Relaxed structures: ZrSe2O6

In ZrSe2O6, every Se atom was replaced by S or Te. Each began in the structure of ZrSe2O6, and the atoms and the lattice relaxed within its symmetry.

ZrSe2O6 (P-3m1), unstable to distortion according to a learned potential, relaxed in SCAN+rVV10 (VASP):
{"group": "P-3m1", "cell": {"a": 5.559, "c": 5.219}, "sites": [["O", "6i", 0.1756, 0.3513, 0.2274], ["Se", "2d", "1/3", "2/3", 0.3707], ["Zr", "1a", 0, 0, 0]]}

ZrSe2O6 (P-3m1), unstable to distortion according to a learned potential, relaxed in LDA (SIESTA):
{"group": "P-3m1", "cell": {"a": 5.582, "c": 4.957}, "sites": [["O", "6i", 0.1732, 0.3464, 0.2368], ["Se", "2d", "1/3", "2/3", 0.3951], ["Zr", "1a", 0, 0, 0]]}

ZrS2O6 (P-3m1), relaxed in rev-vdW-DF2 (VASP):
{"group": "P-3m1", "cell": {"a": 5.36, "c": 5.394}, "sites": [["O", "6i", 0.1828, 0.3656, 0.2209], ["S", "2d", "1/3", "2/3", 0.3402], ["Zr", "1a", 0, 0, 0]]}

ZrS2O6 (P-3m1), relaxed in SCAN+rVV10 (VASP):
{"group": "P-3m1", "cell": {"a": 5.325, "c": 5.206}, "sites": [["O", "6i", 0.1835, 0.3671, 0.2276], ["S", "2d", "1/3", "2/3", 0.3496], ["Zr", "1a", 0, 0, 0]]}

ZrS2O6 (P-3m1), relaxed in HSE06+D3 (VASP) (doubtful: it relaxed to a cell whose proportions differ from the given one's by over 8%):
{"group": "P-3m1", "cell": {"a": 5.302, "c": 5.743}, "sites": [["O", "6i", 0.1835, 0.367, 0.2067], ["S", "2d", "1/3", "2/3", 0.3158], ["Zr", "1a", 0, 0, 0]]}

ZrS2O6 (P-3m1), relaxed in LDA (SIESTA):
{"group": "P-3m1", "cell": {"a": 5.326, "c": 4.99}, "sites": [["O", "6i", 0.1814, 0.3629, 0.2354], ["S", "2d", "1/3", "2/3", 0.3664], ["Zr", "1a", 0, 0, 0]]}

ZrTe2O6 (P-3m1), unstable to distortion according to a learned potential, relaxed in rev-vdW-DF2 (VASP):
{"group": "P-3m1", "cell": {"a": 5.841, "c": 5.19}, "sites": [["O", "6i", 0.1699, 0.3398, 0.2265], ["Te", "2d", "1/3", "2/3", 0.3973], ["Zr", "1a", 0, 0, 0]]}

ZrTe2O6 (P-3m1), unstable to distortion according to a learned potential, relaxed in SCAN+rVV10 (VASP):
{"group": "P-3m1", "cell": {"a": 5.798, "c": 5.123}, "sites": [["O", "6i", 0.1708, 0.3417, 0.2276], ["Te", "2d", "1/3", "2/3", 0.4003], ["Zr", "1a", 0, 0, 0]]}

ZrS2O6 (P-3m1), held on the lattice of ZrSe2O6, relaxed in r2SCAN+D3(BJ) (VASP):
{"group": "P-3m1", "cell": {"a": 5.56, "c": 5.283}, "sites": [["O", "6i", 0.187, 0.3741, 0.207], ["S", "2d", "1/3", "2/3", 0.3237], ["Zr", "1a", 0, 0, 0]]}

ZrS2O6 (P-3m1), held on the lattice of ZrSe2O6, relaxed in rev-vdW-DF2 (VASP):
{"group": "P-3m1", "cell": {"a": 5.605, "c": 5.314}, "sites": [["O", "6i", 0.1866, 0.3732, 0.2058], ["S", "2d", "1/3", "2/3", 0.3231], ["Zr", "1a", 0, 0, 0]]}

ZrS2O6 (P-3m1), held on the lattice of ZrSe2O6, relaxed in SCAN+rVV10 (VASP):
{"group": "P-3m1", "cell": {"a": 5.559, "c": 5.217}, "sites": [["O", "6i", 0.1873, 0.3746, 0.2085], ["S", "2d", "1/3", "2/3", 0.3264], ["Zr", "1a", 0, 0, 0]]}

ZrS2O6 (P-3m1), held on the lattice of ZrSe2O6, relaxed in HSE06+D3 (VASP) (doubtful: it relaxed to a cell whose proportions differ from the given one's by over 8%):
{"group": "P-3m1", "cell": {"a": 5.527, "c": 5.823}, "sites": [["O", "6i", 0.1872, 0.3745, 0.1878], ["S", "2d", "1/3", "2/3", 0.2925], ["Zr", "1a", 0, 0, 0]]}
